Monoclinic Co4Al2Si3Ge from first principles

Co4Al2Si3Ge was modelled from Co2AlSi2 (P-3m1) by replacing 25% of the Si by Ge in an ordered pattern.

We optimised the atoms and lattice with plane-wave r2SCAN in VASP, keeping the symmetry. For comparison we relaxed it with PBEsol (VASP) and the machine-learned potential PET-OMat-S.

Computing times, on virtual CPUs of a shared Intel Xeon server
Method | k-points | One run
r2SCAN (VASP) | 9×9×9 | not given
r2SCAN (GPAW) | 9×9×9 | 13 min on 8 CPUs
PBEsol (VASP) | 9×9×9 | not given
PET-OMat-S | n/a | under 1 s on 1 CPU
One run is the wall time to compute the 10-atom cell from scratch, at fixed geometry with those k-points, plus any analysis of its bands, orbitals and charges, which differs between methods.

The properties listed below are for a state with no moment on Co. The density of states is a broadened average over interpolated bands, and can be 20% or more from the value at the Fermi level itself.

Property | r2SCAN | PBEsol | PET-OMat-S
Formation energy (eV/atom) | −0.405 | −0.553 | −0.463
Volume per atom (Å³) | 12.30 | 12.31 | 12.75
Bulk modulus (GPa) | n/a | n/a | 161
Density of states within 0.4 eV of E_F (states/eV per atom) | 0.33 | 0.35 | n/a

It has no band gap in r2SCAN, and the states at the Fermi level are mainly Co d.

At 0 K, PET-OMat-S finds no imaginary vibration in a supercell of 80 atoms. Its r2SCAN energy of mixing from Co2AlSi2 and Co2AlGe2 in the P-3m1 structure is +8 meV/atom.

The crystal is monoclinic (Cm). Its primitive cell in extended XYZ format, in Å:
10
Lattice="3.9182 0 0 1.9591 3.3995 4.6229 -1.9591 -3.3941 4.6188" pbc="T T T"
Al 3.918 0.006 0.019
Al 0 -0.004 4.649
Ge 1.959 -1.126 7.624
Si 1.959 -1.126 3.017
Si 1.959 1.099 1.586
Si 1.959 1.17 6.218
Co 1.959 -1.137 5.337
Co 3.918 2.27 5.39
Co 1.959 1.11 3.884
Co 0 -2.237 3.863